Relaxed structures: MnCoGe

The amount of Fe in MnCoGe was varied, by putting it in place of one Mn atom in cells of 36, 18 and 12 atoms. In each cell the atoms and the lattice relaxed.

MnCoGe (P63/mmc), spin-polarized, relaxed in r2SCAN:
{"group": "P6_3/mmc", "cell": {"a": 4.068, "c": 5.323}, "sites": [["Co", "2c", "1/3", "2/3", 0.25], ["Ge", "2d", "1/3", "2/3", 0.75], ["Mn", "2a", 0, 0, 0]]}

MnCoGe (P63/mmc), spin-polarized, relaxed in HSE06:
{"group": "P6_3/mmc", "cell": {"a": 4.103, "c": 5.458}, "sites": [["Co", "2c", "1/3", "2/3", 0.25], ["Ge", "2d", "1/3", "2/3", 0.75], ["Mn", "2a", 0, 0, 0]]}

Fe substituting for Mn in MnCoGe (P63/mmc), 8.33% Fe, spin-polarized, relaxed in r2SCAN:
{"group": "P-31m", "cell": {"a": 7.05, "c": 10.584}, "sites": [["Co", "6k", 0, 0.3337, 0.6257], ["Co", "6k", 0, 0.3341, 0.1233], ["Fe", "1a", 0, 0, 0], ["Ge", "6k", 0, 0.3326, 0.3742], ["Ge", "6k", 0, 0.3328, 0.876], ["Mn", "1b", 0, 0, 0.5], ["Mn", "2c", "1/3", "2/3", 0], ["Mn", "2d", "1/3", "2/3", 0.5], ["Mn", "2e", 0, 0, 0.2444], ["Mn", "4h", "1/3", "2/3", 0.2498]]}

Fe substituting for Mn in MnCoGe (P63/mmc), 8.33% Fe, spin-polarized, relaxed in PBEsol:
{"group": "P-31m", "cell": {"a": 6.964, "c": 10.028}, "sites": [["Co", "6k", 0, 0.3329, 0.6257], ["Co", "6k", 0, 0.3343, 0.1256], ["Fe", "1a", 0, 0, 0], ["Ge", "6k", 0, 0.3324, 0.8763], ["Ge", "6k", 0, 0.3336, 0.3757], ["Mn", "1b", 0, 0, 0.5], ["Mn", "2c", "1/3", "2/3", 0], ["Mn", "2d", "1/3", "2/3", 0.5], ["Mn", "2e", 0, 0, 0.2498], ["Mn", "4h", "1/3", "2/3", 0.2499]]}

Fe substituting for Mn in MnCoGe (P63/mmc), 16.7% Fe, spin-polarized, relaxed in r2SCAN:
{"group": "R-3", "cell": {"a": 7.054, "c": 15.744}, "sites": [["Co", "18f", 0.0008, 0.6657, 0.0828], ["Fe", "3a", 0, 0, 0], ["Ge", "18f", 0.0003, 0.666, 0.5835], ["Mn", "3b", 0, 0, 0.5], ["Mn", "6c", 0, 0, 0.1627], ["Mn", "6c", 0, 0, 0.3321]]}

Fe substituting for Mn in MnCoGe (P63/mmc), 16.7% Fe, spin-polarized, relaxed in PBEsol:
{"group": "R-3", "cell": {"a": 6.963, "c": 15.024}, "sites": [["Co", "18f", 0.0005, 0.3354, 0.9157], ["Fe", "3a", 0, 0, 0], ["Ge", "18f", 0.0003, 0.3319, 0.0819], ["Mn", "3b", 0, 0, 0.5], ["Mn", "6c", 0, 0, 0.1663], ["Mn", "6c", 0, 0, 0.334]]}

Fe substituting for Mn in MnCoGe (P63/mmc), 16.7% Fe, spin-polarized, relaxed in HSE06:
{"group": "R-3", "cell": {"a": 7.124, "c": 16.112}, "sites": [["Co", "18f", 0.0005, 0.6679, 0.0821], ["Fe", "3a", 0, 0, 0], ["Ge", "18f", 0.0003, 0.6675, 0.25], ["Mn", "3b", 0, 0, 0.5], ["Mn", "6c", 0, 0, 0.1627], ["Mn", "6c", 0, 0, 0.3323]]}

Fe substituting for Mn in MnCoGe (P63/mmc), 25% Fe, spin-polarized, relaxed in r2SCAN:
12
Lattice="4.0745 0 0 -2.0372 3.5286 0 0 0 10.4466" pbc="T T T"
Fe 0 0 0
Ge 2.037 1.176 1.265
Co 0 2.352 1.277
Mn 0 0 2.548
Co 2.037 1.176 3.904
Ge 0 2.352 3.891
Mn 0 0 5.223
Co 0 2.352 6.543
Ge 2.037 1.176 6.556
Mn 0 0 7.899
Co 2.037 1.176 9.17
Ge 0 2.352 9.181

Fe substituting for Mn in MnCoGe (P63/mmc), 25% Fe, spin-polarized, relaxed in PBEsol:
12
Lattice="4.0195 0 0 -2.0097 3.481 0 0 0 10.0044" pbc="T T T"
Fe 0 0 0
Ge 2.01 1.16 1.206
Co 0 2.321 1.273
Mn 0 0 2.49
Co 2.01 1.16 3.729
Ge 0 2.321 3.772
Mn 0 0 5.002
Ge 2.01 1.16 6.232
Co 0 2.321 6.275
Mn 0 0 7.514
Co 2.01 1.16 8.732
Ge 0 2.321 8.798

Fe substituting for Mn in MnCoGe (P63/mmc), 25% Fe, spin-polarized, relaxed in HSE06:
12
Lattice="4.1086 0 0 -2.0543 3.5581 0 0 0 10.7198" pbc="T T T"
Fe 0 0 0
Co 0 2.372 1.195
Ge 2.054 1.186 1.394
Mn 0 0 2.614
Co 2.054 1.186 3.959
Ge 0 2.372 4.07
Mn 0 0 5.36
Ge 2.054 1.186 6.65
Co 0 2.372 6.761
Mn 0 0 8.106
Ge 0 2.372 9.325
Co 2.054 1.186 9.524
